Relaxed structures: Sc2InN3

The amount of Sn in Sc2InN3 was varied, by putting it in place of one In atom in cells of 48 and 24 atoms. In each cell the atoms and the lattice relaxed.

Sc2InN3 (Cmcm), relaxed in LDA (CP2K):
{"group": "Cmcm", "cell": {"a": 4.508, "b": 13.501, "c": 4.497}, "sites": [["In", "4c", 0, 0.0853, 0.25], ["N", "4c", 0, 0.0876, 0.75], ["N", "4c", 0, 0.2576, 0.25], ["N", "4c", 0, 0.4173, 0.75], ["Sc", "4c", 0, 0.2499, 0.75], ["Sc", "4c", 0, 0.4172, 0.25]]}

Sn substituting for In in Sc2InN3 (Cmcm), 12.5% Sn, relaxed in r2SCAN (our DFT code):
48
Lattice="-2.2803 6.8066 -4.5514 2.2803 -6.8066 -4.5514 -9.1228 -0.0006 0" pbc="T T T"
In -4.56 -1.165 -7.964
In -0.002 -1.171 -7.961
N -6.842 -1.138 -7.96
N -2.281 -1.125 -7.963
Sc -6.832 1.138 -7.957
Sc -2.291 1.139 -7.958
N -9.122 1.164 -8.035
N -4.561 1.166 -7.977
N -6.843 -3.374 -5.689
Sc -4.553 -3.399 -5.689
Sc -0.008 -3.399 -5.689
N -2.281 -3.325 -5.689
N -4.566 -1.167 -5.689
N 0.004 -1.162 -5.689
Sc -6.841 -1.142 -5.689
Sc -2.282 -1.138 -5.689
N -6.859 1.121 -5.689
N -2.265 1.136 -5.689
In -9.123 1.155 -5.689
In -4.562 1.157 -5.689
Sc -6.84 3.398 -5.689
Sc -2.282 3.398 -5.689
N -9.126 3.485 -5.689
N -4.559 3.494 -5.689
N -4.558 -3.497 -3.409
N -0.001 -3.49 -3.406
Sc -6.842 -3.392 -3.405
Sc -2.282 -3.396 -3.411
In -4.56 -1.165 -3.415
In -0.002 -1.171 -3.417
N -6.842 -1.138 -3.419
N -2.281 -1.125 -3.415
Sc -6.832 1.138 -3.422
Sc -2.291 1.139 -3.421
N -4.561 1.166 -3.401
N -6.839 3.31 -3.418
N -2.282 3.316 -3.421
Sc -9.122 3.414 -3.422
Sc -4.563 3.411 -3.416
N -9.122 1.164 -3.344
Sc -6.828 -1.14 -1.138
N -4.563 -1.148 -1.138
Sc -2.294 -1.14 -1.138
N 0 -1.095 -1.138
N -6.906 1.127 -1.138
N -2.218 1.135 -1.138
Sn -9.123 1.156 -1.138
In -4.562 1.163 -1.138

Sn substituting for In in Sc2InN3 (Cmcm), 12.5% Sn, relaxed in PBEsol (our DFT code):
48
Lattice="-2.2693 6.7733 -4.5282 2.2693 -6.7733 -4.5282 -9.0791 -0.0006 0" pbc="T T T"
N -9.078 1.164 -7.989
In -4.538 -1.164 -7.923
In -0.001 -1.169 -7.921
N -6.809 -1.133 -7.92
N -2.269 -1.12 -7.923
Sc -6.798 1.13 -7.915
Sc -2.281 1.132 -7.916
N -4.54 1.165 -7.936
Sc -4.531 -3.383 -5.66
Sc -0.009 -3.382 -5.66
N -6.81 -3.342 -5.66
N -2.271 -3.295 -5.66
N -4.544 -1.167 -5.66
N 0.003 -1.163 -5.66
Sc -6.808 -1.138 -5.66
Sc -2.271 -1.131 -5.66
N -6.826 1.116 -5.66
N -2.254 1.13 -5.66
In -9.079 1.153 -5.66
In -4.54 1.156 -5.66
Sc -6.807 3.38 -5.66
Sc -2.272 3.383 -5.66
N -9.083 3.48 -5.66
N -4.537 3.489 -5.66
N -4.536 -3.491 -3.392
N -0.002 -3.485 -3.389
Sc -6.809 -3.375 -3.387
Sc -2.271 -3.378 -3.394
In -4.538 -1.164 -3.398
In -0.001 -1.169 -3.4
N -6.809 -1.133 -3.401
N -2.269 -1.12 -3.398
Sc -6.798 1.13 -3.405
Sc -2.281 1.132 -3.404
N -4.54 1.165 -3.384
N -6.805 3.282 -3.401
N -2.271 3.288 -3.403
Sc -9.078 3.399 -3.405
Sc -4.541 3.395 -3.398
N -9.078 1.164 -3.331
Sc -6.794 -1.133 -1.132
N -4.541 -1.148 -1.132
Sc -2.285 -1.133 -1.132
N 0 -1.099 -1.132
N -6.869 1.122 -1.132
N -2.211 1.129 -1.132
Sn -9.079 1.152 -1.132
In -4.54 1.162 -1.132

Sn substituting for In in Sc2InN3 (Cmcm), 12.5% Sn, relaxed in LDA (CP2K):
48
Lattice="-2.2526 6.7256 -4.4968 2.2526 -6.7256 -4.4968 -9.0121 -0.0006 0" pbc="T T T"
In -4.504 -1.161 -7.868
In -0.002 -1.167 -7.866
N -6.758 -1.124 -7.864
N -2.253 -1.111 -7.867
Sc -6.75 1.12 -7.861
Sc -2.263 1.124 -7.862
N -9.012 1.16 -7.94
N -4.506 1.161 -7.882
Sc -4.498 -3.36 -5.621
Sc -0.009 -3.359 -5.621
N -6.76 -3.315 -5.621
N -2.254 -3.265 -5.621
N -4.511 -1.163 -5.621
N 0.004 -1.159 -5.621
Sc -6.758 -1.132 -5.621
Sc -2.254 -1.122 -5.621
N -6.777 1.107 -5.621
N -2.237 1.122 -5.621
In -9.012 1.15 -5.621
In -4.507 1.153 -5.621
Sc -6.756 3.356 -5.621
Sc -2.255 3.363 -5.621
N -9.016 3.463 -5.621
N -4.503 3.472 -5.621
N -4.502 -3.475 -3.368
N -0.002 -3.468 -3.365
Sc -6.759 -3.353 -3.364
Sc -2.255 -3.354 -3.37
In -4.504 -1.161 -3.374
In -0.002 -1.167 -3.376
N -6.758 -1.124 -3.378
N -2.253 -1.111 -3.375
Sc -6.75 1.12 -3.381
Sc -2.263 1.124 -3.38
N -4.506 1.161 -3.36
N -6.755 3.251 -3.378
N -2.255 3.257 -3.38
Sc -9.011 3.373 -3.381
Sc -4.507 3.371 -3.375
N -9.012 1.16 -3.302
Sc -6.745 -1.123 -1.124
N -4.507 -1.142 -1.124
Sc -2.267 -1.121 -1.124
N 0 -1.09 -1.124
Sn -9.012 1.149 -1.124
N -6.824 1.114 -1.124
N -2.189 1.122 -1.124
In -4.506 1.16 -1.124

Sn substituting for In in Sc2InN3 (Cmcm), 25% Sn, relaxed in r2SCAN (our DFT code):
24
Lattice="4.5616 -0.001 4.5499 -4.5616 0.001 4.5499 2.2823 -6.8018 0" pbc="T T T"
In 0 -1.176 1.134
N 2.281 -5.646 1.194
N 0.047 -5.666 3.412
N 4.516 -5.673 3.412
Sn 2.282 -5.647 3.412
Sc -0.006 -3.406 3.412
N 2.28 -3.372 3.412
N -2.278 -3.334 3.412
Sc -2.292 -1.14 3.412
N 0.004 -1.096 3.412
Sc 2.292 -1.145 3.412
N 2.281 -5.646 5.631
Sc 0.001 -5.662 5.688
Sc 4.563 -5.663 5.687
N 0.002 -3.482 5.685
N 4.564 -3.483 5.69
Sc -2.281 -3.38 5.681
Sc 2.28 -3.381 5.693
In 0 -1.176 5.691
N -2.28 -1.132 5.69
N 2.281 -1.133 5.685
In 2.281 -5.64 7.962
Sc 0.006 -3.408 7.962
N -0.001 -1.135 7.962

Sn substituting for In in Sc2InN3 (Cmcm), 25% Sn, relaxed in PBEsol (our DFT code):
24
Lattice="4.5403 -0.0013 4.5264 -4.5403 0.0013 4.5264 2.2721 -6.768 0" pbc="T T T"
In 0.001 -1.174 1.128
N 2.271 -5.613 1.184
N 0.044 -5.638 3.395
Sn 2.272 -5.617 3.395
N 4.499 -5.645 3.395
Sc -0.006 -3.387 3.395
N -2.268 -3.304 3.395
N 2.269 -3.341 3.395
Sc -2.282 -1.133 3.395
N 0.004 -1.099 3.395
Sc 2.283 -1.14 3.395
N 2.271 -5.613 5.606
Sc 0.002 -5.634 5.659
Sc 4.542 -5.635 5.657
N 0.002 -3.476 5.656
N 4.542 -3.477 5.66
Sc -2.27 -3.362 5.651
Sc 2.27 -3.363 5.665
In 0.001 -1.174 5.661
N -2.27 -1.126 5.661
N 2.271 -1.128 5.655
In 2.271 -5.608 7.921
Sc 0.007 -3.39 7.921
N -0.001 -1.137 7.921

Sn substituting for In in Sc2InN3 (Cmcm), 25% Sn, relaxed in LDA (CP2K):
24
Lattice="4.5064 -0.0008 4.4943 -4.5064 0.0008 4.4943 2.2544 -6.7158 0" pbc="T T T"
In 0 -1.171 1.121
N 2.254 -5.566 1.181
N 0.048 -5.594 3.371
Sn 2.254 -5.568 3.371
N 4.46 -5.602 3.371
Sc -0.005 -3.359 3.371
N -2.25 -3.274 3.371
N 2.253 -3.312 3.371
Sc -2.264 -1.123 3.371
N 0.003 -1.089 3.371
Sc 2.264 -1.131 3.371
Sc 0.001 -5.592 5.619
N 2.254 -5.566 5.561
Sc 4.507 -5.593 5.617
N 0.003 -3.456 5.616
N 4.509 -3.457 5.62
Sc -2.254 -3.339 5.612
Sc 2.253 -3.34 5.623
In 0 -1.171 5.621
N -2.253 -1.118 5.621
N 2.253 -1.119 5.615
In 2.254 -5.559 7.865
Sc 0.006 -3.364 7.865
N -0.002 -1.126 7.865
